Relaxed structures: EuHCl

A uniaxial stress strained EuHCl along [110]. Positive strain is tensile. The atoms and the rest of the lattice relaxed, so that the only stress is the imposed one.

EuHCl (P4/nmm), spin-polarized, relaxed in PBEsol (VASP):
{"group": "P4/nmm", "origin": 2, "cell": {"a": 3.913, "c": 6.792}, "sites": [["Cl", "2c", 0.25, 0.25, 0.3506], ["Eu", "2c", 0.25, 0.25, 0.7981], ["H", "2a", 0.25, 0.75, 0]]}

EuHCl (P4/nmm), spin-polarized, relaxed in r2SCAN (our DFT code):
{"group": "P4/nmm", "origin": 2, "cell": {"a": 4.014, "c": 6.926}, "sites": [["Cl", "2c", 0.25, 0.25, 0.3508], ["Eu", "2c", 0.25, 0.25, 0.799], ["H", "2a", 0.25, 0.75, 0]]}

EuHCl (P4/nmm), -1% uniaxial strain along [110], spin-polarized, relaxed in PBEsol (VASP):
{"group": "Cmme", "cell": {"a": 5.479, "b": 5.536, "c": 6.824}, "sites": [["Cl", "4g", 0, 0.25, 0.3511], ["Eu", "4g", 0, 0.25, 0.7981], ["H", "4a", 0.25, 0, 0]]}

EuHCl (P4/nmm), -1% uniaxial strain along [110], spin-polarized, relaxed in r2SCAN (our DFT code):
{"group": "Cmme", "cell": {"a": 5.62, "b": 5.68, "c": 6.958}, "sites": [["Cl", "4g", 0, 0.25, 0.3511], ["Eu", "4g", 0, 0.25, 0.7991], ["H", "4a", 0.25, 0, 0]]}

EuHCl (P4/nmm), -0.5% uniaxial strain along [110], spin-polarized, relaxed in PBEsol (VASP):
{"group": "Cmme", "cell": {"a": 5.507, "b": 5.535, "c": 6.808}, "sites": [["Cl", "4g", 0, 0.25, 0.3508], ["Eu", "4g", 0, 0.25, 0.7981], ["H", "4a", 0.25, 0, 0]]}

EuHCl (P4/nmm), -0.5% uniaxial strain along [110], spin-polarized, relaxed in r2SCAN (our DFT code):
{"group": "Cmme", "cell": {"a": 5.648, "b": 5.678, "c": 6.941}, "sites": [["Cl", "4g", 0, 0.25, 0.351], ["Eu", "4g", 0, 0.25, 0.7991], ["H", "4a", 0.25, 0, 0]]}

EuHCl (P4/nmm), +0.5% uniaxial strain along [110], spin-polarized, relaxed in PBEsol (VASP):
{"group": "Cmme", "cell": {"a": 5.532, "b": 5.562, "c": 6.775}, "sites": [["Cl", "4g", 0, 0.25, 0.6496], ["Eu", "4g", 0, 0.25, 0.2019], ["H", "4a", 0.25, 0, 0]]}

EuHCl (P4/nmm), +0.5% uniaxial strain along [110], spin-polarized, relaxed in r2SCAN (our DFT code):
{"group": "Cmme", "cell": {"a": 5.675, "b": 5.705, "c": 6.909}, "sites": [["Cl", "4g", 0, 0.25, 0.6493], ["Eu", "4g", 0, 0.25, 0.2009], ["H", "4a", 0.25, 0, 0]]}

EuHCl (P4/nmm), +1% uniaxial strain along [110], spin-polarized, relaxed in PBEsol (VASP):
{"group": "Cmme", "cell": {"a": 5.531, "b": 5.59, "c": 6.763}, "sites": [["Cl", "4g", 0, 0.25, 0.6498], ["Eu", "4g", 0, 0.25, 0.2018], ["H", "4a", 0.25, 0, 0]]}

EuHCl (P4/nmm), +1% uniaxial strain along [110], spin-polarized, relaxed in r2SCAN (our DFT code):
{"group": "Cmme", "cell": {"a": 5.673, "b": 5.733, "c": 6.894}, "sites": [["Cl", "4g", 0, 0.25, 0.6494], ["Eu", "4g", 0, 0.25, 0.2009], ["H", "4a", 0.25, 0, 0]]}

EuHCl (P4/nmm), +1% uniaxial strain along [110], other dimensions held, spin-polarized, relaxed in PBEsol (VASP):
{"group": "Cmme", "cell": {"a": 5.535, "b": 5.59, "c": 6.793}, "sites": [["Cl", "4g", 0, 0.25, 0.6497], ["Eu", "4g", 0, 0.25, 0.2017], ["H", "4a", 0.25, 0, 0]]}

EuHCl (P4/nmm), +1% uniaxial strain along [110], other dimensions held, spin-polarized, relaxed in r2SCAN (our DFT code):
{"group": "Cmme", "cell": {"a": 5.676, "b": 5.733, "c": 6.925}, "sites": [["Cl", "4g", 0, 0.25, 0.6494], ["Eu", "4g", 0, 0.25, 0.2008], ["H", "4a", 0.25, 0, 0]]}
